Crystal record: Ru2IrCo2 (R3m)

The starting structure is that of Co (Fm-3m), with 1/5 of the Co replaced by Ir and 2/5 of the Co replaced by Ru in one ordered arrangement.

Structure relaxed by PBEsol in a DFT program. Relaxed separately: the machine-learned potential PET-OMat-S and r2SCAN.

Computing times, on virtual CPUs of a shared AMD EPYC server
Method | k-points | One run
PBEsol | 17×17×17 | 1.7 min on 6 CPUs
r2SCAN | 17×17×17 | 2 min on 4 CPUs
PET-OMat-S | n/a | under 1 s on 1 CPU
PBEsol+DMFT (w2dynamics) | 14×14×14 | not given
One run is the wall time to compute the 5-atom cell from scratch, at fixed geometry with those k-points, plus any analysis of its bands, orbitals and charges, which differs between methods. DMFT's k-points and times are for primitive cells, which can have fewer atoms, and one run covers its bands and all the iterations of its loop.

The density of states is a broadened average over interpolated bands, and can be 20% or more from the value at the Fermi level itself. Bulk Ru2IrCo2 was computed with parallel spins. At its relaxed geometry under PBEsol, one antiparallel start ends within 15 meV per magnetic atom, so the true order is left open.

The crystal is trigonal (R3m). Its primitive cell in POSCAR format:
Ru2IrCo2
1.0
-1.3103 2.2695 0
1.3103 2.2695 0
1.3103 -0.7565 -10.4417
Co Ru Ir
2 2 1
Direct
0.9982 0.0009 0.9974
0.4035 0.7983 0.6052
0.7951 0.6025 0.1926
0.2 0.4 0.8001
0.6031 0.1984 0.4047

Property | Method and value
Formation energy (eV/atom) | PBEsol gives 0.145, PET-OMat-S gives 0.140
Bulk modulus (GPa) | PET-OMat-S gives 232
Density of states within 0.4 eV of E_F (states/eV per atom) | PBEsol gives 1.33, r2SCAN gives 1.07

At 0 K, PBEsol finds no imaginary vibration at the zone centre. In PBEsol it is unstable against its elements.